Computed properties of Ti3NbFe2 (P4/mmm)

The starting structure is a calculated one from the Alexandria database (agm003435931).

How was it computed?
Structure relaxed by r2SCAN in our DFT code. Also run on that structure: the hybrid HSE06 (our DFT code). Relaxed separately: PBEsol (our DFT code) and the machine-learned potential MACE-MPA-0.

Computing times, on virtual CPUs of a shared AMD EPYC server
Method | k-points | One run
r2SCAN (our DFT code) | 14×14×4 | 49 s on 1 CPU
r2SCAN (VASP) | 14×14×4 | not given
PBEsol (our DFT code) | 14×14×4 | 33 s on 1 CPU
r2SCAN (our DFT code, second run) | 14×14×4 | 35 s on 1 CPU
MGGAC (VASP) | 14×14×4 | not given
HSE06 (our DFT code) | 13×13×4 | 56 s on 8 CPUs
MACE-MPA-0 | n/a | under 1 s on 1 CPU
One run is the wall time to compute the 6-atom cell from scratch, at fixed geometry with those k-points, plus any analysis of its bands, orbitals and charges, which differs between methods.

The properties listed below are for a state with no moment on Fe. HSE06 tends to make a metal's bands too wide and its moments too large, so a GGA is often nearer to measurement. The density of states is a broadened average over interpolated bands, and can be 20% or more from the value at the Fermi level itself.

Where are the atoms?
The crystal is tetragonal (P4/mmm). Its primitive cell in POSCAR format:
Ti3NbFe2
1.0
2.9516 0 0
0 2.9516 0
0 0 9.8597
Ti Fe Nb
3 2 1
Direct
0 0 0
0 0 0.296
0 0 0.704
0.5 0.5 0.1502
0.5 0.5 0.8498
0.5 0.5 0.5

What does the calculation predict?
Property | r2SCAN | HSE06 | PBEsol | MACE-MPA-0
Formation energy (eV/atom) | −0.126 | n/a | −0.289 | −0.252
Volume per atom (Å³) | 14.32 | n/a | 13.94 | 14.53
Bulk modulus (GPa) | n/a | n/a | 181 | 166
Density of states at E_F (states/eV per atom) | 0.54 | 0.36 | 0.66 | n/a
Shear modulus (GPa) | n/a | n/a | 69 | 52
Debye temperature from elasticity (K) | n/a | n/a | 437 | 386
Highest phonon at Γ (cm⁻¹) | n/a | n/a | 347 | 324

It has no band gap in r2SCAN. It has none in HSE06 either.

What is known of its stability?
At 0 K, PBEsol finds no imaginary vibration at the zone centre.